Relaxed structures: CdSbO3

In CdSbO3, one Cd atom in 8 (site 1 of 2) was replaced by Al, Ga or In. All runs used one cell of 40 atoms, in which the atoms and the lattice relaxed.

CdSbO3 (R3), relaxed in PBEsol (our DFT code):
{"group": "R3", "cell": {"a": 5.665, "c": 14.566}, "sites": [["Cd", "3a", 0, 0, 0.3646], ["Cd", "3a", 0, 0, 0.6302], ["O", "9b", 0.0532, 0.3372, 0.913], ["O", "9b", 0.0682, 0.6861, 0.4259], ["Sb", "3a", 0, 0, 0.1429], ["Sb", "3a", 0, 0, 0.8466]]}

CdSbO3 (R3), relaxed in r2SCAN-L (VASP):
{"group": "R3", "cell": {"a": 5.69, "c": 14.651}, "sites": [["Cd", "3a", 0, 0, 0.3703], ["Cd", "3a", 0, 0, 0.6357], ["O", "9b", 0.0042, 0.3897, 0.421], ["O", "9b", 0.0204, 0.7361, 0.2396], ["Sb", "3a", 0, 0, 0.1536], ["Sb", "3a", 0, 0, 0.8577]]}

Al substituting for Cd (site 1 of 2) in CdSbO3 (R3), 1 in 8, relaxed in PBEsol (our DFT code):
{"group": "R3", "cell": {"a": 11.229, "c": 14.409}, "sites": [["Al", "3a", 0, 0, 0.3622], ["Cd", "3a", 0, 0, 0.626], ["Cd", "9b", 0.1555, 0.3363, 0.6964], ["Cd", "9b", 0.1692, 0.8207, 0.9476], ["O", "9b", 0.0012, 0.8055, 0.5889], ["O", "9b", 0.0061, 0.3098, 0.5694], ["O", "9b", 0.051, 0.6958, 0.8026], ["O", "9b", 0.0517, 0.222, 0.0761], ["O", "9b", 0.052, 0.898, 0.2536], ["O", "9b", 0.1386, 0.0005, 0.7598], ["O", "9b", 0.1744, 0.081, 0.4137], ["O", "9b", 0.1768, 0.138, 0.9136], ["Sb", "3a", 0, 0, 0.1474], ["Sb", "3a", 0, 0, 0.8489], ["Sb", "9b", 0.1602, 0.8208, 0.4747], ["Sb", "9b", 0.166, 0.8269, 0.1769]]}

Al substituting for Cd (site 1 of 2) in CdSbO3 (R3), 1 in 8, relaxed in r2SCAN (our DFT code):
{"group": "R3", "cell": {"a": 11.258, "c": 14.45}, "sites": [["Al", "3a", 0, 0, 0.3669], ["Cd", "3a", 0, 0, 0.6261], ["Cd", "9b", 0.1571, 0.3369, 0.6962], ["Cd", "9b", 0.1716, 0.8213, 0.9473], ["O", "9b", 0.0017, 0.1386, 0.7619], ["O", "9b", 0.0067, 0.3067, 0.5675], ["O", "9b", 0.0515, 0.695, 0.8037], ["O", "9b", 0.0535, 0.2287, 0.0752], ["O", "9b", 0.0581, 0.903, 0.2513], ["O", "9b", 0.1381, 0.6681, 0.2557], ["O", "9b", 0.1726, 0.0831, 0.4142], ["O", "9b", 0.1765, 0.1367, 0.9129], ["Sb", "3a", 0, 0, 0.1513], ["Sb", "3a", 0, 0, 0.8497], ["Sb", "9b", 0.1627, 0.8195, 0.4749], ["Sb", "9b", 0.1666, 0.8259, 0.1757]]}

Al substituting for Cd (site 1 of 2) in CdSbO3 (R3), 1 in 8, relaxed in HSE06 (our DFT code):
{"group": "R3", "cell": {"a": 11.245, "c": 14.556}, "sites": [["Al", "3a", 0, 0, 0.3705], ["Cd", "3a", 0, 0, 0.6288], ["Cd", "9b", 0.157, 0.3363, 0.6967], ["Cd", "9b", 0.1732, 0.8222, 0.9481], ["O", "9b", 0.0014, 0.1385, 0.7631], ["O", "9b", 0.0047, 0.305, 0.5664], ["O", "9b", 0.0505, 0.6936, 0.8029], ["O", "9b", 0.0535, 0.2307, 0.0751], ["O", "9b", 0.0589, 0.9023, 0.2496], ["O", "9b", 0.1406, 0.6706, 0.2535], ["O", "9b", 0.1729, 0.0837, 0.4136], ["O", "9b", 0.179, 0.1381, 0.9131], ["Sb", "3a", 0, 0, 0.1542], ["Sb", "3a", 0, 0, 0.8504], ["Sb", "9b", 0.1623, 0.8191, 0.4769], ["Sb", "9b", 0.1666, 0.8259, 0.1743]]}

Ga substituting for Cd (site 1 of 2) in CdSbO3 (R3), 1 in 8, relaxed in PBEsol (our DFT code):
{"group": "R3", "cell": {"a": 11.25, "c": 14.487}, "sites": [["Cd", "3a", 0, 0, 0.6268], ["Cd", "9b", 0.1544, 0.3353, 0.6962], ["Cd", "9b", 0.1678, 0.8229, 0.9485], ["Ga", "3a", 0, 0, 0.3648], ["O", "9b", 0.0019, 0.8062, 0.5878], ["O", "9b", 0.0044, 0.3096, 0.5709], ["O", "9b", 0.0463, 0.8906, 0.2522], ["O", "9b", 0.0478, 0.6951, 0.7998], ["O", "9b", 0.0488, 0.2176, 0.0783], ["O", "9b", 0.139, 0.0018, 0.7596], ["O", "9b", 0.176, 0.1376, 0.9131], ["O", "9b", 0.1818, 0.0824, 0.4132], ["Sb", "3a", 0, 0, 0.1466], ["Sb", "3a", 0, 0, 0.848], ["Sb", "9b", 0.1596, 0.821, 0.4751], ["Sb", "9b", 0.1641, 0.8277, 0.1779]]}

Ga substituting for Cd (site 1 of 2) in CdSbO3 (R3), 1 in 8, relaxed in r2SCAN (our DFT code):
{"group": "R3", "cell": {"a": 11.278, "c": 14.519}, "sites": [["Cd", "3a", 0, 0, 0.6267], ["Cd", "9b", 0.1552, 0.3358, 0.6961], ["Cd", "9b", 0.1704, 0.8232, 0.9482], ["Ga", "3a", 0, 0, 0.3683], ["O", "9b", 0.0044, 0.3068, 0.5694], ["O", "9b", 0.0481, 0.6951, 0.8012], ["O", "9b", 0.0508, 0.2237, 0.0775], ["O", "9b", 0.0516, 0.8953, 0.2499], ["O", "9b", 0.1375, 0.0002, 0.7615], ["O", "9b", 0.1376, 0.6671, 0.2547], ["O", "9b", 0.1754, 0.136, 0.9125], ["O", "9b", 0.1803, 0.0855, 0.4135], ["Sb", "3a", 0, 0, 0.15], ["Sb", "3a", 0, 0, 0.8487], ["Sb", "9b", 0.1613, 0.819, 0.4754], ["Sb", "9b", 0.1646, 0.8268, 0.1768]]}

Ga substituting for Cd (site 1 of 2) in CdSbO3 (R3), 1 in 8, relaxed in HSE06 (our DFT code):
{"group": "R3", "cell": {"a": 11.258, "c": 14.634}, "sites": [["Cd", "3a", 0, 0, 0.6275], ["Cd", "9b", 0.1552, 0.3359, 0.6966], ["Cd", "9b", 0.1724, 0.8246, 0.9493], ["Ga", "3a", 0, 0, 0.3723], ["O", "9b", 0.003, 0.3058, 0.569], ["O", "9b", 0.0474, 0.6948, 0.8006], ["O", "9b", 0.051, 0.2251, 0.0776], ["O", "9b", 0.0518, 0.8942, 0.2488], ["O", "9b", 0.1374, 0.6672, 0.2531], ["O", "9b", 0.1378, 0.0008, 0.7616], ["O", "9b", 0.174, 0.1347, 0.9111], ["O", "9b", 0.1807, 0.087, 0.4134], ["Sb", "3a", 0, 0, 0.1534], ["Sb", "3a", 0, 0, 0.8469], ["Sb", "9b", 0.1608, 0.8185, 0.4774], ["Sb", "9b", 0.1642, 0.8268, 0.176]]}

In substituting for Cd (site 1 of 2) in CdSbO3 (R3), 1 in 8, relaxed in PBEsol (our DFT code):
{"group": "R3", "cell": {"a": 11.311, "c": 14.609}, "sites": [["Cd", "3a", 0, 0, 0.627], ["Cd", "9b", 0.0013, 0.4866, 0.3629], ["Cd", "9b", 0.1649, 0.8274, 0.9501], ["In", "3a", 0, 0, 0.361], ["O", "9b", 0.0011, 0.3092, 0.5732], ["O", "9b", 0.0012, 0.8059, 0.5862], ["O", "9b", 0.0371, 0.88, 0.2506], ["O", "9b", 0.0416, 0.2076, 0.0827], ["O", "9b", 0.0439, 0.6927, 0.7955], ["O", "9b", 0.1399, 0.0043, 0.7593], ["O", "9b", 0.1762, 0.1384, 0.9128], ["O", "9b", 0.1967, 0.0833, 0.4142], ["Sb", "3a", 0, 0, 0.1396], ["Sb", "3a", 0, 0, 0.8465], ["Sb", "9b", 0.0015, 0.5052, 0.846], ["Sb", "9b", 0.1576, 0.82, 0.4766]]}

In substituting for Cd (site 1 of 2) in CdSbO3 (R3), 1 in 8, relaxed in r2SCAN (our DFT code):
{"group": "R3", "cell": {"a": 11.336, "c": 14.606}, "sites": [["Cd", "3a", 0, 0, 0.6264], ["Cd", "9b", 0.0022, 0.4861, 0.3629], ["Cd", "9b", 0.1663, 0.8275, 0.9497], ["In", "3a", 0, 0, 0.3602], ["O", "9b", 0.027, 0.3595, 0.2397], ["O", "9b", 0.0396, 0.8841, 0.2475], ["O", "9b", 0.043, 0.2122, 0.0828], ["O", "9b", 0.0445, 0.6941, 0.7971], ["O", "9b", 0.1367, 0.6675, 0.2536], ["O", "9b", 0.1391, 0.0047, 0.7609], ["O", "9b", 0.1758, 0.1369, 0.9128], ["O", "9b", 0.1956, 0.0893, 0.4144], ["Sb", "3a", 0, 0, 0.1394], ["Sb", "3a", 0, 0, 0.8475], ["Sb", "9b", 0.0008, 0.5049, 0.8453], ["Sb", "9b", 0.1572, 0.8168, 0.4768]]}

In substituting for Cd (site 1 of 2) in CdSbO3 (R3), 1 in 8, relaxed in r2SCAN-L (VASP):
{"group": "R3", "cell": {"a": 11.374, "c": 14.676}, "sites": [["Cd", "3a", 0, 0, 0.6263], ["Cd", "9b", 0.002, 0.486, 0.3632], ["Cd", "9b", 0.1652, 0.8268, 0.9488], ["In", "3a", 0, 0, 0.3606], ["O", "9b", 0.0005, 0.307, 0.572], ["O", "9b", 0.0406, 0.8849, 0.2484], ["O", "9b", 0.0437, 0.2102, 0.0825], ["O", "9b", 0.0453, 0.6951, 0.7987], ["O", "9b", 0.1368, 0.6668, 0.2532], ["O", "9b", 0.1397, 0.0056, 0.7606], ["O", "9b", 0.1771, 0.1366, 0.9131], ["O", "9b", 0.1966, 0.089, 0.4139], ["Sb", "3a", 0, 0, 0.1395], ["Sb", "3a", 0, 0, 0.8475], ["Sb", "9b", 0.0012, 0.5051, 0.8454], ["Sb", "9b", 0.1572, 0.8178, 0.4769]]}

In substituting for Cd (site 1 of 2) in CdSbO3 (R3), 1 in 8, relaxed in HSE06 (our DFT code):
{"group": "R3", "cell": {"a": 11.32, "c": 14.696}, "sites": [["Cd", "3a", 0, 0, 0.6269], ["Cd", "9b", 0.0042, 0.4864, 0.3634], ["Cd", "9b", 0.1681, 0.8298, 0.9532], ["In", "3a", 0, 0, 0.36], ["O", "9b", 0.0288, 0.3574, 0.2416], ["O", "9b", 0.0358, 0.8812, 0.2456], ["O", "9b", 0.041, 0.6895, 0.7924], ["O", "9b", 0.0411, 0.2131, 0.0846], ["O", "9b", 0.1364, 0.6687, 0.2521], ["O", "9b", 0.1398, 0.0069, 0.7606], ["O", "9b", 0.1757, 0.1394, 0.9113], ["O", "9b", 0.1942, 0.0877, 0.4152], ["Sb", "3a", 0, 0, 0.1417], ["Sb", "3a", 0, 0, 0.8461], ["Sb", "9b", 0.0008, 0.5041, 0.8449], ["Sb", "9b", 0.1544, 0.8146, 0.4783]]}
